Crystal record: InAlB2P4 (P3m1)

InAlB2P4 was derived from GaAlB2P4 (P3m1; itself made from BP by substitution) by replacing Ga by In.

Method
VASP relaxed the cell in r2SCAN, with PBE PAW potentials (B, Al, P, In_d), a 520 eV cutoff, Gaussian smearing of 0.1 eV. That geometry also served for the hybrid HSE06 (VASP). A copy was also relaxed with PBEsol (ABINIT).

Computing times, on virtual CPUs of a shared AMD EPYC server
Method | k-points | One run
r2SCAN (VASP) | 12×12×3 | not given
PBEsol (ABINIT) | 12×12×3 | 2.9 min on 6 CPUs
r2SCAN+D3(BJ) (GPAW) | 12×12×3 | not given
TASK (VASP) | 12×12×3 | not given
HSE06 (VASP) | 7×7×2 | not given
HSE12 (VASP) | 7×7×2 | not given
RPA@r2SCAN (VASP) | n/a | not given
One run is the wall time to compute the 8-atom cell from scratch, at fixed geometry with those k-points, plus any analysis of its bands, orbitals and charges, which differs between methods. The RPA's time for a cell covers about twenty starts of its program, on the primitive cell and several k-meshes, which count as one run.

The formation energy's elemental references include orthorhombic P. The density of states is a broadened average over interpolated bands, and can be 20% or more from the value at the Fermi level itself.

Structure
data_InAlB2P4
_symmetry_space_group_name_H-M 'P3m1'
_symmetry_Int_Tables_number 156
_cell_length_a 3.578
_cell_length_b 3.578
_cell_length_c 12.268
_cell_angle_alpha 90
_cell_angle_beta 90
_cell_angle_gamma 120
loop_
_atom_site_label
_atom_site_fract_x
_atom_site_fract_y
_atom_site_fract_z
B1 0.3333 0.6667 0.2318
B2 0 0 0.018
Al1 0.3333 0.6667 0.7732
P1 0.3333 0.6667 0.3913
P2 0 0 0.1803
P3 0.3333 0.6667 0.9667
P4 0 0 0.6957
In1 0 0 0.493

Properties
Property | r2SCAN | HSE06 | PBEsol
Band gap (eV) | 0.08 | 0.46 | 0.00
Formation energy (eV/atom) | −0.111 | n/a | −0.029
Volume per atom (Å³) | 17.00 | n/a | 16.72
Density of states at E_F (states/eV per atom) | n/a | n/a | 0.14

Stability
At 0 K, the machine-learned potential PET-MAD-S 1.6 finds no imaginary vibration in a supercell of 32 atoms. The RPA's numerical error is about 5 meV per atom in a crystal with a clear gap and 15 in one without, or at times three times that, so it doesn't resolve smaller differences. In RPA@r2SCAN (VASP), at the r2SCAN geometry, this crystal's formation energy from the elements is −0.131 eV/atom.